BaSrCa2Pt (P4/mmm)

The starting structure is a calculated one from the Alexandria database (agm001611660).

Method
We optimised the atoms and lattice with plane-wave PBEsol in our DFT code, keeping the symmetry. For comparison we relaxed it with the machine-learned potential PET-OMat-S.

Computing times, on virtual CPUs of a shared AMD EPYC server
Method | k-points | One run
PBEsol (our DFT code) | 6×6×6 | 31 s on 1 CPU
r2SCAN (our DFT code) | 6×6×6 | 55 s on 1 CPU
r2SCAN-L (VASP) | 6×6×6 | not given
HSE06 (our DFT code) | 5×5×5 | 60 s on 2 CPUs
PET-OMat-S | n/a | under 1 s on 1 CPU
One run is the wall time to compute the 5-atom cell from scratch, at fixed geometry with those k-points, plus any analysis of its bands, orbitals and charges, which differs between methods.

The plasma energy is the unscreened one, from the bands' slopes on the Fermi surface, which was sampled on a fine grid of its own, and not on the k-mesh. It is not the plasmon's energy, which is shifted by transitions between bands. Among metals that have been measured, Drude fits to optical data mostly come within 10% of such values for simple and noble metals. They are up to about 40% lower for transition metals and their compounds, and lower still for strongly correlated ones. The mean over directions is a root mean square. Spin-orbit coupling can matter with Pt: in tests on metals with 5d elements, it lowered the plasma energy by 5% typically and 17% at most. The resistivity is only the part that phonons cause in a perfect, ordered crystal, by the Boltzmann equation with harmonic phonons and no thermal expansion. In tests, half of 74 compounds measured 1.1 to 2 times r2SCAN's value, or 1.2 to 2.1 times PBEsol's, in part from their defects. A quarter measured more, carbides often several times as much, and a few about a third less than was computed. Spin-orbit coupling is left out, and can matter with Pt: in tests with Ta, W, Re, Ir and Pt, leaving it out put the resistivity 4 to 36% low. The mean over directions is the inverse of the mean conductivity, and is near a polycrystal's value.

Properties
Method | Formation energy (eV/atom) | Volume per atom (Å³) | Resistivity from phonons at 300 K (mean over directions), in μΩ cm | Drude plasma energy (mean over directions), in eV
PBEsol | −0.393 | 38.67 | 32.9 | 2.74
PET-OMat-S | −0.434 | 40.73 | n/a | n/a

It has no band gap in PBEsol. It has none in HSE06 either.

Stability
At 0 K, PBEsol finds no imaginary vibration in a supercell of 40 atoms, though PET-OMat-S finds a vibration that is very soft or unstable.

Structure
Tetragonal, P4/mmm (No. 123), with a = 5.707 Å, c = 5.936 Å
Ca 2e (0, 1/2, 1/2)
Sr 1c (1/2, 1/2, 0)
Ba 1a (0, 0, 0)
Pt 1d (1/2, 1/2, 1/2)